Trigonal V2PdC from first principles

V2PdC was modelled from V2IrC (R3m) by replacing Ir by Pd.

The geometry is from r2SCAN (our DFT code, 500 eV cutoff) under symmetry constraints. Values from PBEsol (our DFT code), the machine-learned potential PET-OMat-S and r2SCAN-L (VASP) follow a separate relaxation.

Computing times, on virtual CPUs of a shared AMD EPYC server
Method | k-points | One run
r2SCAN (our DFT code) | 15×15×15 | 1.7 min on 1 CPU
PBEsol (our DFT code) | 15×15×15 | 71 s on 1 CPU
MS2 (VASP) | 15×15×15 | not given
r2SCAN-L (VASP) | 15×15×15 | not given
RPA@PBEsol (VASP) | n/a | not given
PET-OMat-S | n/a | under 1 s on 1 CPU
One run is the wall time to compute the 4-atom cell from scratch, at fixed geometry with those k-points, plus any analysis of its bands, orbitals and charges, which differs between methods. The RPA's time for a cell covers about twenty starts of its program, on the primitive cell and several k-meshes, which count as one run.

The formation energy's elemental references include diamond-cubic C. The Fermi velocity is from interpolated bands, which at times puts it 10 to 20% too low. r2SCAN-L is an orbital-free form of r2SCAN, which takes the density's Laplacian in place of the kinetic energy density. The density of states is a broadened average over interpolated bands, and can be 20% or more from the value at the Fermi level itself.

data_V2PdC
_symmetry_space_group_name_H-M 'R3m'
_symmetry_Int_Tables_number 160
_cell_length_a 2.882
_cell_length_b 2.882
_cell_length_c 19.552
_cell_angle_alpha 90
_cell_angle_beta 90
_cell_angle_gamma 120
loop_
_atom_site_label
_atom_site_fract_x
_atom_site_fract_y
_atom_site_fract_z
C1 0 0 0.6085
V1 0 0 0.9985
V2 0 0 0.2185
Pd1 0 0 0.4409

Property | r2SCAN | PBEsol | PET-OMat-S | r2SCAN-L
Formation energy (eV/atom) | −0.501 | −0.489 | −0.465 | −0.456
Volume per atom (Å³) | 11.72 | 11.50 | 11.97 | 11.88
Bulk modulus (GPa) | n/a | 229 | 190 | n/a
Density of states at E_F (states/eV per atom) | 0.81 | 0.85 | n/a | 0.88
Shear modulus (GPa) | n/a | 97 | 82 | n/a
Debye temperature from elasticity (K) | n/a | 516 | 476 | n/a
Highest phonon at Γ (cm⁻¹) | 710 | 739 | 718 | n/a
Mean Fermi velocity (10⁵ m/s) | 2.6 | 2.6 | n/a | 2.4

It has no band gap in r2SCAN, and the states at the Fermi level are mainly V d.

At 0 K, r2SCAN finds no imaginary vibration at the zone centre. The RPA's numerical error is about 5 meV per atom in a crystal with a clear gap and 15 in one without (40 in a magnetic metal), or at times three times that, so it doesn't resolve smaller differences. In RPA@PBEsol (VASP), at the r2SCAN geometry and so with some strain energy, this crystal's formation energy from the elements is −0.451 eV/atom.